Relaxed structures: GeHf3O8

Shear strain was applied to GeHf3O8 between [001] and [010]. The strain is the decrease of the right angle between them, in hundredths of a radian. Only the atoms relaxed in the strained cells.

GeHf3O8 (C2), +1.12% shear strain between [001] and [010], relaxed in PBEsol:
12
Lattice="-0.0247 -4.3511 -4.3511 0.024 4.3511 -4.3511 8.7066 0.0488 0" pbc="T T T"
Hf 6.377 0.032 -6.546
O 7.56 -1.03 -5.462
O 1.155 -3.25 -5.43
O 5.336 1.17 -5.377
O 3.391 3.213 -5.371
Hf -0.013 -2.166 -4.338
Ge 4.365 2.19 -4.346
O 7.518 -3.224 -3.272
O 3.383 1.167 -3.329
O 5.352 3.211 -3.331
O 1.131 -1.06 -3.236
Hf 2.329 0.016 -2.176

GeHf3O8 (C2), +2.25% shear strain between [001] and [010], relaxed in PBEsol:
12
Lattice="-0.0493 -4.3511 -4.3511 0.0486 4.3511 -4.3511 8.7066 0.0979 0" pbc="T T T"
Hf 6.377 0.065 -6.556
O 7.553 -0.992 -5.462
O 1.136 -3.243 -5.428
O 5.342 1.194 -5.376
O 3.408 3.236 -5.372
Hf -0.025 -2.166 -4.326
Ge 4.377 2.215 -4.341
O 7.5 -3.183 -3.269
O 3.389 1.192 -3.328
O 5.37 3.238 -3.332
O 1.125 -1.05 -3.237
Hf 2.329 0.032 -2.187

GeHf3O8 (C2), +3.38% shear strain between [001] and [010], relaxed in PBEsol:
12
Lattice="-0.0739 -4.3512 -4.3511 0.0732 4.3511 -4.3511 8.7066 0.1471 0" pbc="T T T"
O 7.556 1.209 -7.618
Hf 6.377 0.099 -6.566
O 7.547 -0.953 -5.463
O 1.118 -3.235 -5.427
O 5.349 1.218 -5.375
O 3.426 3.259 -5.374
Hf -0.038 -2.166 -4.313
Ge 4.39 2.24 -4.335
O 3.396 1.217 -3.326
O 5.388 3.265 -3.333
O 1.119 -1.04 -3.238
Hf 2.329 0.047 -2.197
